Relaxed structures: ZrGeO4

Films of ZrGeO4 with (100) faces were cut to different thicknesses. Each has the bulk's composition, and bare surfaces. Indices refer to the conventional cell of the ordered crystal (Cmmm). The in-plane lattice was held at the bulk's, and all atoms relaxed.

The (100) surface of ZrGeO4 (Cmmm), 6.5 Å film, relaxed in PBEsol (VASP):
12
Lattice="6.6785 0 0 0 3.0602 0 0 0 19.0238" pbc="T T F"
O 3.339 1.53 6.362
Zr 3.339 0 7.545
O 1.183 0 7.803
O 5.495 0 7.803
Ge 0 1.53 8.159
O 3.339 1.53 9.105
O 0 1.53 9.919
Ge 3.339 1.53 10.865
O 2.156 0 11.22
O 4.523 0 11.22
Zr 0 0 11.479
O 0 1.53 12.662

The (100) surface of ZrGeO4 (Cmmm), 9.8 Å film, relaxed in PBEsol (VASP):
18
Lattice="6.6785 0 0 0 3.0602 0 0 0 22.2926" pbc="T T F"
O 3.339 1.53 6.571
O 1.168 0 7.692
O 5.51 0 7.692
Zr 3.339 0 7.767
Ge 0 1.53 7.953
O 3.339 1.53 9.294
O 0 1.53 9.751
Zr 0 0 11.146
O 2.067 0 11.146
O 4.611 0 11.146
Ge 3.339 1.53 11.146
O 0 1.53 12.541
O 3.339 1.53 12.998
Ge 0 1.53 14.34
Zr 3.339 0 14.525
O 1.168 0 14.601
O 5.51 0 14.601
O 3.339 1.53 15.721

The (100) surface of ZrGeO4 (Cmmm), 13.1 Å film, relaxed in PBEsol (VASP):
24
Lattice="6.6785 0 0 0 3.0602 0 0 0 25.5614" pbc="T T F"
O 3.339 1.53 6.443
Zr 3.339 0 7.635
O 1.172 0 7.756
O 5.506 0 7.756
Ge 0 1.53 8.056
O 3.339 1.53 9.17
O 0 1.53 9.841
Ge 3.339 1.53 10.983
O 2.099 0 11.105
O 4.58 0 11.105
Zr 0 0 11.288
O 0 1.53 12.609
O 3.339 1.53 12.952
Zr 3.339 0 14.273
O 1.24 0 14.457
O 5.438 0 14.457
Ge 0 1.53 14.578
O 3.339 1.53 15.72
O 0 1.53 16.391
Ge 3.339 1.53 17.505
O 2.167 0 17.805
O 4.511 0 17.805
Zr 0 0 17.926
O 0 1.53 19.119
